Relaxed structures: CoGe

Films of CoGe with (001) faces were cut to different thicknesses. Each has the bulk's composition, and bare surfaces. The in-plane lattice was held at the bulk's, and all atoms relaxed.

The (001) surface of CoGe (P213), 4.6 Å film, relaxed in LDA (CP2K):
8
Lattice="4.5248 0 0 0 4.5248 0 0 0 16.3746" pbc="T T F"
Ge 3.048 1.64 6.698
Co 3.805 3.89 6.903
Ge 1.517 3.84 7.225
Co 0.679 1.573 7.536
Co 2.941 0.689 8.839
Ge 3.78 2.947 9.15
Co 1.543 2.897 9.472
Ge 0.786 0.622 9.677

The (001) surface of CoGe (P213), 7.0 Å film, relaxed in r2SCAN (VASP):
12
Lattice="4.5788 0 0 0 4.5788 0 0 0 18.6925" pbc="T T F"
Ge 3.132 1.615 6.627
Co 3.901 3.926 6.825
Ge 1.585 3.881 7.229
Co 0.73 1.643 7.61
Co 2.921 0.647 8.876
Ge 3.832 2.956 8.965
Ge 0.747 0.667 9.728
Co 1.658 2.937 9.816
Co 3.848 3.932 11.082
Ge 2.994 1.591 11.463
Co 0.678 1.637 11.867
Ge 1.447 3.904 12.065

The (001) surface of CoGe (P213), 7.0 Å film, relaxed in LDA (CP2K):
12
Lattice="4.5248 0 0 0 4.5248 0 0 0 18.6925" pbc="T T F"
Ge 3.113 1.595 6.66
Co 3.86 3.872 6.861
Ge 1.569 3.837 7.253
Co 0.729 1.627 7.62
Co 2.887 0.641 8.878
Ge 3.788 2.923 8.979
Ge 0.736 0.661 9.714
Co 1.638 2.904 9.814
Co 3.796 3.889 11.073
Ge 2.956 1.574 11.44
Co 0.665 1.61 11.832
Ge 1.412 3.858 12.032

The (001) surface of CoGe (P213), 9.3 Å film, relaxed in r2SCAN (VASP):
16
Lattice="4.5788 0 0 0 4.5788 0 0 0 21.0103" pbc="T T F"
Ge 3.102 1.697 6.634
Co 3.868 4.013 6.831
Ge 1.552 3.95 7.233
Co 0.694 1.714 7.624
Co 2.912 0.716 8.867
Ge 3.814 3.045 8.959
Ge 0.728 0.715 9.741
Co 1.645 2.923 9.866
Co 3.935 3.946 11.145
Ge 3.018 1.574 11.269
Co 0.623 1.573 12.143
Ge 1.524 3.824 12.051
Co 2.983 0.575 13.387
Ge 3.842 2.918 13.777
Co 1.579 2.855 14.179
Ge 0.813 0.592 14.376

The (001) surface of CoGe (P213), 9.3 Å film, relaxed in PBE (Quantum ESPRESSO):
16
Lattice="4.6306 0 0 0 4.6306 0 0 0 21.0103" pbc="T T F"
Ge 3.148 1.715 6.58
Co 3.914 4.052 6.792
Ge 1.569 3.997 7.209
Co 0.706 1.738 7.59
Co 2.936 0.721 8.85
Ge 3.854 3.076 8.941
Ge 0.732 0.728 9.733
Co 1.665 2.956 9.868
Co 3.98 3.99 11.143
Ge 3.047 1.587 11.278
Ge 1.539 3.87 12.069
Co 0.621 1.594 12.161
Co 3.021 0.578 13.42
Ge 3.884 2.949 13.802
Co 1.599 2.894 14.218
Ge 0.832 0.6 14.43

The (001) surface of CoGe (P213), 9.3 Å film, relaxed in LDA (CP2K):
16
Lattice="4.5248 0 0 0 4.5248 0 0 0 21.0103" pbc="T T F"
Ge 3.083 1.672 6.671
Co 3.825 3.954 6.878
Ge 1.533 3.907 7.265
Co 0.691 1.698 7.652
Co 2.868 0.706 8.886
Ge 3.764 3.007 8.982
Ge 0.714 0.711 9.747
Co 1.622 2.887 9.879
Co 3.884 3.9 11.131
Ge 2.977 1.551 11.263
Ge 1.502 3.78 12.029
Co 0.605 1.556 12.124
Co 2.954 0.564 13.358
Ge 3.795 2.881 13.745
Co 1.562 2.833 14.132
Ge 0.82 0.59 14.339
